Relaxed structures: Pt3S2Se4

One point defect at a time was put into Pt3S2Se4: Se vacancy (site 1 of 2); S-on-Pt antisite (site 2 of 2). The perfect cell has 27 atoms. Its lattice was held, and the atoms relaxed.

Pt3S2Se4 (C2/m), relaxed in PBE+D3(BJ) (VASP):
{"group": "C2/m", "cell": {"a": 11.553, "b": 3.703, "c": 8.084, "beta": 93.97}, "sites": [["Pt", "2b", 0, 0.5, 0], ["Pt", "4i", 0.1676, 0, 0.3272], ["S", "4i", 0.0326, 0.5, 0.2955], ["Se", "4i", 0.1475, 0, 0.0135], ["Se", "4i", 0.1862, 0, 0.6402]]}

A neutral Se vacancy (site 1 of 2) in Pt3S2Se4 (C2/m), 27-atom cell, relaxed in PBE+D3(BJ) (VASP):
26
Lattice="5.7603 5.5542 0.4343 -5.7603 5.5542 -0.4343 -1.1639 0 7.9994" pbc="T T T"
Se -4.099 5.554 -0.207
Pt -0.041 5.554 0.021
Se 1.693 3.776 0.278
Se 1.693 7.332 0.278
Pt -4.218 5.554 2.327
S 0.012 1.824 2.357
S -0.025 5.554 2.421
S 0.012 9.285 2.357
Se -2.582 3.695 2.716
Se -2.582 7.413 2.716
Pt 1.51 3.705 2.777
Pt 1.51 7.403 2.777
Se 3.156 5.554 3.082
Se -4.351 5.554 4.86
Pt -2.699 3.691 5.236
Pt -2.699 7.418 5.236
Se 1.435 3.732 5.309
Se 1.435 7.376 5.309
S -1.182 1.819 5.616
S -1.201 5.554 5.62
S -1.182 9.29 5.616
Pt 3.117 5.554 5.665
Se -2.824 3.635 7.752
Se -2.824 7.473 7.752
Pt -1.135 1.814 7.964
Pt -1.135 9.294 7.964

A neutral S-on-Pt antisite (site 2 of 2) in Pt3S2Se4 (C2/m), 27-atom cell, relaxed in PBE+D3(BJ) (VASP):
{"group": "C2/m", "cell": {"a": 11.553, "b": 11.108, "c": 8.084, "beta": 93.97}, "sites": [["Pt", "4g", 0, 0.1654, 0], ["Pt", "4i", 0.1683, 0, 0.3281], ["Pt", "8j", 0.1705, 0.3326, 0.3239], ["S", "2b", 0, 0.5, 0], ["S", "4i", 0.0366, 0.5, 0.2922], ["S", "8j", 0.0337, 0.1668, 0.2952], ["Se", "4i", 0.1477, 0, 0.0139], ["Se", "4i", 0.1844, 0, 0.6409], ["Se", "8j", 0.1631, 0.3209, 0.0093], ["Se", "8j", 0.1838, 0.335, 0.6366]]}
